Relaxed structures: Al4Se3S

Biaxial strain was applied to Al4Se3S in the (0001) plane. Positive strain is tensile. The atoms and the rest of the lattice relaxed, so that the only stress is the imposed one.

Al4Se3S (P3m1), -3% biaxial strain in the (0001) plane, relaxed in PBE+D3(BJ) (VASP):
{"group": "P3m1", "cell": {"a": 3.574, "c": 16.365}, "sites": [["Al", "1a", 0, 0, 0.4267], ["Al", "1a", 0, 0, 0.5838], ["Al", "1b", "1/3", "2/3", 0.076], ["Al", "1b", "1/3", "2/3", 0.9193], ["S", "1b", "1/3", "2/3", 0.6484], ["Se", "1b", "1/3", "2/3", 0.3506], ["Se", "1c", "2/3", "1/3", 0.1522], ["Se", "1c", "2/3", "1/3", 0.8431]]}
